Relaxed structures: CdIn2SiAs4

In CdIn2SiAs4, every Si atom was replaced by Ge, Sn or Pb. Each began in the structure of CdIn2SiAs4, and the atoms and the lattice relaxed within its symmetry.

CdIn2SiAs4 (I-42m), relaxed in r2SCAN (our DFT code):
{"group": "I-42m", "cell": {"a": 6.013, "c": 11.582}, "sites": [["As", "8i", 0.2289, 0.2289, 0.6163], ["Cd", "2a", 0, 0, 0], ["In", "4d", 0, 0.5, 0.25], ["Si", "2b", 0, 0, 0.5]]}

CdIn2SiAs4 (I-42m), relaxed in SG4 (VASP):
{"group": "I-42m", "cell": {"a": 5.983, "c": 11.539}, "sites": [["As", "8i", 0.2301, 0.2301, 0.616], ["Cd", "2a", 0, 0, 0], ["In", "4d", 0, 0.5, 0.25], ["Si", "2b", 0, 0, 0.5]]}

CdIn2SiAs4 (I-42m), relaxed in HISS+SOC (our DFT code):
{"group": "I-42m", "cell": {"a": 5.971, "c": 11.523}, "sites": [["As", "8i", 0.2287, 0.2287, 0.6169], ["Cd", "2a", 0, 0, 0], ["In", "4d", 0, 0.5, 0.25], ["Si", "2b", 0, 0, 0.5]]}

CdIn2GeAs4 (I-42m), relaxed in SG4 (VASP):
{"group": "I-42m", "cell": {"a": 6.018, "c": 11.713}, "sites": [["As", "8i", 0.236, 0.236, 0.6188], ["Cd", "2a", 0, 0, 0], ["Ge", "2b", 0, 0, 0.5], ["In", "4d", 0, 0.5, 0.25]]}

CdIn2GeAs4 (I-42m), relaxed in HSE06 (VASP):
{"group": "I-42m", "cell": {"a": 6.043, "c": 11.766}, "sites": [["As", "8i", 0.2344, 0.2344, 0.6192], ["Cd", "2a", 0, 0, 0], ["Ge", "2b", 0, 0, 0.5], ["In", "4d", 0, 0.5, 0.25]]}

CdIn2GeAs4 (I-42m), relaxed in HISS+SOC (our DFT code):
{"group": "I-42m", "cell": {"a": 6.004, "c": 11.683}, "sites": [["As", "8i", 0.2341, 0.2341, 0.6193], ["Cd", "2a", 0, 0, 0], ["Ge", "2b", 0, 0, 0.5], ["In", "4d", 0, 0.5, 0.25]]}

CdIn2SnAs4 (I-42m), relaxed in SG4 (VASP):
{"group": "I-42m", "cell": {"a": 6.097, "c": 12.066}, "sites": [["As", "8i", 0.249, 0.249, 0.6242], ["Cd", "2a", 0, 0, 0], ["In", "4d", 0, 0.5, 0.25], ["Sn", "2b", 0, 0, 0.5]]}

CdIn2SnAs4 (I-42m), relaxed in HSE06 (VASP):
{"group": "I-42m", "cell": {"a": 6.119, "c": 12.12}, "sites": [["As", "8i", 0.2469, 0.2469, 0.6245], ["Cd", "2a", 0, 0, 0], ["In", "4d", 0, 0.5, 0.25], ["Sn", "2b", 0, 0, 0.5]]}

CdIn2SnAs4 (I-42m), relaxed in HISS+SOC (our DFT code):
{"group": "I-42m", "cell": {"a": 6.083, "c": 12.035}, "sites": [["As", "8i", 0.2467, 0.2467, 0.6246], ["Cd", "2a", 0, 0, 0], ["In", "4d", 0, 0.5, 0.25], ["Sn", "2b", 0, 0, 0.5]]}

CdIn2PbAs4 (I-42m), relaxed in PBEsol (our DFT code):
{"group": "I-42m", "cell": {"a": 6.129, "c": 12.278}, "sites": [["As", "8i", 0.2439, 0.2439, 0.127], ["Cd", "2a", 0, 0, 0], ["In", "4d", 0, 0.5, 0.25], ["Pb", "2b", 0, 0, 0.5]]}

CdIn2PbAs4 (I-42m), relaxed in SG4 (VASP):
{"group": "I-42m", "cell": {"a": 6.128, "c": 12.267}, "sites": [["As", "8i", 0.2444, 0.2444, 0.1271], ["Cd", "2a", 0, 0, 0], ["In", "4d", 0, 0.5, 0.25], ["Pb", "2b", 0, 0, 0.5]]}

CdIn2PbAs4 (I-42m), relaxed in HSE06 (VASP):
{"group": "I-42m", "cell": {"a": 6.154, "c": 12.324}, "sites": [["As", "8i", 0.2468, 0.2468, 0.1272], ["Cd", "2a", 0, 0, 0], ["In", "4d", 0, 0.5, 0.25], ["Pb", "2b", 0, 0, 0.5]]}

CdIn2PbAs4 (I-42m), relaxed in HISS+SOC (our DFT code):
{"group": "I-42m", "cell": {"a": 6.104, "c": 12.185}, "sites": [["As", "8i", 0.2479, 0.2479, 0.127], ["Cd", "2a", 0, 0, 0], ["In", "4d", 0, 0.5, 0.25], ["Pb", "2b", 0, 0, 0.5]]}

CdIn2GeAs4 (I-42m), held on the lattice of CdIn2SiAs4, relaxed in r2SCAN (our DFT code):
{"group": "I-42m", "cell": {"a": 6.013, "c": 11.582}, "sites": [["As", "8i", 0.2349, 0.2349, 0.6188], ["Cd", "2a", 0, 0, 0], ["Ge", "2b", 0, 0, 0.5], ["In", "4d", 0, 0.5, 0.25]]}

CdIn2GeAs4 (I-42m), held on the lattice of CdIn2SiAs4, relaxed in PBEsol (our DFT code):
{"group": "I-42m", "cell": {"a": 5.98, "c": 11.57}, "sites": [["As", "8i", 0.2367, 0.2367, 0.6187], ["Cd", "2a", 0, 0, 0], ["Ge", "2b", 0, 0, 0.5], ["In", "4d", 0, 0.5, 0.25]]}

CdIn2GeAs4 (I-42m), held on the lattice of CdIn2SiAs4, relaxed in SG4 (VASP):
{"group": "I-42m", "cell": {"a": 5.983, "c": 11.539}, "sites": [["As", "8i", 0.2361, 0.2361, 0.6187], ["Cd", "2a", 0, 0, 0], ["Ge", "2b", 0, 0, 0.5], ["In", "4d", 0, 0.5, 0.25]]}

CdIn2GeAs4 (I-42m), held on the lattice of CdIn2SiAs4, relaxed in HSE06 (VASP):
{"group": "I-42m", "cell": {"a": 6.009, "c": 11.59}, "sites": [["As", "8i", 0.2345, 0.2345, 0.6191], ["Cd", "2a", 0, 0, 0], ["Ge", "2b", 0, 0, 0.5], ["In", "4d", 0, 0.5, 0.25]]}

CdIn2GeAs4 (I-42m), held on the lattice of CdIn2SiAs4, relaxed in HISS+SOC (our DFT code):
{"group": "I-42m", "cell": {"a": 5.971, "c": 11.524}, "sites": [["As", "8i", 0.2343, 0.2343, 0.6192], ["Cd", "2a", 0, 0, 0], ["Ge", "2b", 0, 0, 0.5], ["In", "4d", 0, 0.5, 0.25]]}
